Cubic Cu2FeAl from first principles

Cu2FeAl was modelled from Co2FeAl (Fm-3m) by replacing Co by Cu.

The geometry is from PBEsol (GPAW, 650 eV cutoff) under symmetry constraints. Single-point runs followed with r2SCAN+SOC (VASP). Values from the machine-learned potential PET-OMat-S follow a separate relaxation.

Computing times, on virtual CPUs of a shared Intel Xeon server
Method | k-points | One run
PBEsol (GPAW) | 11×11×11 | 88 s on 2 CPUs
r2SCAN (Quantum ESPRESSO) | 11×11×11 | not given
r2SCAN+SOC (VASP) | 11×11×11 | not given
TM (VASP) | 11×11×11 | not given
PET-OMat-S | n/a | under 1 s on 1 CPU
PBEsol+DMFT (w2dynamics) | 18×18×18 | not given
One run is the wall time to compute the 4-atom cell from scratch, at fixed geometry with those k-points, plus any analysis of its bands, orbitals and charges, which differs between methods. DMFT's k-points and times are for primitive cells, which can have fewer atoms, and one run covers its bands and all the iterations of its loop.

Bulk Cu2FeAl was computed with parallel spins. At its relaxed geometry under PBEsol, the lower of two antiparallel starts ends about 50 meV per magnetic atom lower, so the moment, gap and stability given are not the ground state's.

The crystal is cubic (Fm-3m). Its primitive cell in JSON:
{"lattice_angstrom": [[0.0, 2.8961, 2.8961], [2.8961, 0.0, 2.8961], [2.8961, 2.8961, 0.0]], "species": ["Al", "Fe", "Cu", "Cu"], "fractional": [[0.5, 0.5, 0.5], [0.0, 0.0, 0.0], [0.25, 0.25, 0.25], [0.75, 0.75, 0.75]]}

Formation energy (eV/atom): PBEsol gives −0.027, PET-OMat-S gives −0.039
Spin moment per atom (μB): PBEsol gives 0.66, r2SCAN+SOC gives 0.74
Volume per atom (Å³): PBEsol gives 12.15, PET-OMat-S gives 12.60
Bulk modulus (GPa): PET-OMat-S gives 122

It has no band gap in PBEsol, and the states at the Fermi level are mainly Fe d. The hybrid HSE06 in the program VASP has no result, as it failed a test of convergence. Dynamical mean-field theory (PBEsol+DMFT in w2dynamics; U = 6.6 eV and J = 0.82 eV on Fe d) describes the paramagnet at 600 K. Such results depend on U and J. The paramagnet is a metal whose carriers scatter strongly off the large moments of Fe, so no mass enhancement is given. It has unscreened d moments of up to 2.1 μB.

The measured lattice constant a is 5.905 Å (Zhang et al., 2004), while PBEsol gives 5.792 Å. The measured volume per atom is 12.87 Å³ (Zhang et al., 2004), while PBEsol gives 12.15 Å³.

At 0 K, PET-OMat-S finds no imaginary vibration in a supercell of 32 atoms.